Tetragonal HfWGeSi3 from first principles

This crystal was derived from TaWGeSi3 (P4mm; itself made from WSi2 by substitution) by replacing Ta by Hf.

The geometry is from r2SCAN (500 eV cutoff) under symmetry constraints. Values from the hybrid HSE06 follow a separate relaxation.

Computing times, on virtual CPUs of a shared Intel Xeon server
Method | k-points | One run
r2SCAN | 12×12×5 | 2.2 min on 1 CPU
r2SCAN+SOC | 12×12×5 | 1.8 min on 2 CPUs
HSE06 | 10×10×4 | 2.5 min on 4 CPUs
One run is the wall time to compute the 6-atom cell from scratch, at fixed geometry with those k-points, plus any analysis of its bands, orbitals and charges, which differs between methods.

The plasma energy is the unscreened one, from the bands' slopes on the Fermi surface, which was sampled on a fine grid of its own, and not on the k-mesh. It is not the plasmon's energy, which is shifted by transitions between bands. Among metals that have been measured, Drude fits to optical data mostly come within 10% of such values for simple and noble metals. They are up to about 40% lower for transition metals and their compounds, and lower still for strongly correlated ones. The mean over directions is a root mean square, and can be far from the value in any one direction: here the values in the basal plane and along c differ by a factor of up to 1.6. Spin-orbit coupling can matter with Hf and W: in tests on metals with 5d elements, it lowered the plasma energy by 5% typically and 17% at most. The resistivity is only the part that phonons cause in a perfect, ordered crystal, by the Boltzmann equation with harmonic phonons and no thermal expansion. In tests, half of 74 compounds measured 1.1 to 2 times r2SCAN's value, or 1.2 to 2.1 times PBEsol's, in part from their defects. A quarter measured more, carbides often several times as much, and a few about a third less than was computed. Spin-orbit coupling is left out, and can matter with Hf or W: in tests with Ta, W, Re, Ir and Pt, leaving it out put the resistivity 4 to 36% low. The mean over directions is the inverse of the mean conductivity, and is near a polycrystal's value. HSE06 tends to make a metal's bands too wide and its moments too large, so a GGA is often nearer to measurement.

The crystal is tetragonal, P4mm (No. 99), with a = 3.268 Å, c = 8.442 Å. Its sites are Si 1a (0, 0, 0.316), 1a (0, 0, 0.690), 1b (1/2, 1/2, 0.840); Ge 1b (1/2, 1/2, 0.158); Hf 1b (1/2, 1/2, 0.502); W 1a (0, 0, 0.995).

At 0 K, r2SCAN finds no imaginary vibration in a supercell of 192 atoms.

Property | Method and value
Formation energy (eV/atom) | r2SCAN gives −0.208, HSE06 gives −0.250
Volume per atom (Å³) | r2SCAN gives 15.02, HSE06 gives 15.01
Resistivity from phonons at 300 K (mean over directions), in μΩ cm | r2SCAN gives 18.8
Drude plasma energy (mean over directions), in eV | r2SCAN gives 4.92

It has no band gap in r2SCAN. It has none in HSE06 either.